SrZnC2N4 (Cmcm)

The starting structure is a calculated one from the Open Quantum Materials Database.

Structure relaxed by r2SCAN in our DFT code. Also run on that structure: the hybrid HSE06 (our DFT code). Relaxed separately: PBEsol (our DFT code).

Computing times, on virtual CPUs of a shared AMD EPYC server
Method | k-points | One run
r2SCAN (our DFT code) | 7×4×7 | 72 s on 1 CPU
PBEsol (our DFT code) | 7×4×7 | 58 s on 1 CPU
LAK (VASP) | 7×4×7 | not given
TASK (VASP) | 7×4×7 | not given
Hartree-Fock (VASP) | 4×2×4 | not given
HSE06 (our DFT code) | 4×2×4 | 67 s on 1 CPU
One run is the wall time to compute the 16-atom cell from scratch, at fixed geometry with those k-points, plus any analysis of its bands, orbitals and charges, which differs between methods.

The formation energy's elemental references include diamond-cubic C.

The crystal is orthorhombic (Cmcm). Its primitive cell in extended XYZ format, in Å:
16
Lattice="3.6014 0 0 0 0 6.3664 1.8007 -9.9831 0" pbc="T T T"
C 0 0 3.183
C 0 0 0
C 3.601 -5.412 4.775
C 1.801 -4.571 1.592
N 3.601 -6.671 4.775
N 1.801 -3.312 1.592
N 3.601 -4.214 4.775
N 1.801 -5.769 1.592
N 1.801 -8.759 0.038
N 3.601 -1.224 6.328
N 3.601 -1.224 3.222
N 1.801 -8.759 3.145
Zn 1.801 -7.588 4.775
Zn 3.601 -2.395 1.592
Sr 1.801 -2.431 4.775
Sr 3.601 -7.552 1.592

Property | r2SCAN | HSE06 | PBEsol
Band gap (eV) | 3.45 | 4.35 | 2.96
Formation energy (eV/atom) | −0.598 | n/a | −0.494
Volume per atom (Å³) | 14.31 | n/a | 14.09
Bulk modulus (GPa) | n/a | n/a | 72
Harmonic-mean electron mass (m_e) | 1.043 | n/a | 1.098

In r2SCAN the gap is indirect; the valence edge is mainly N p. Hartree-Fock typically makes a semiconductor's gap 5.9 eV too wide. Hartree-Fock in the program VASP disagrees on the band gap, giving 11.26 eV.

At 0 K, r2SCAN finds it unstable, with imaginary vibration at the zone centre (down to 44i cm⁻¹).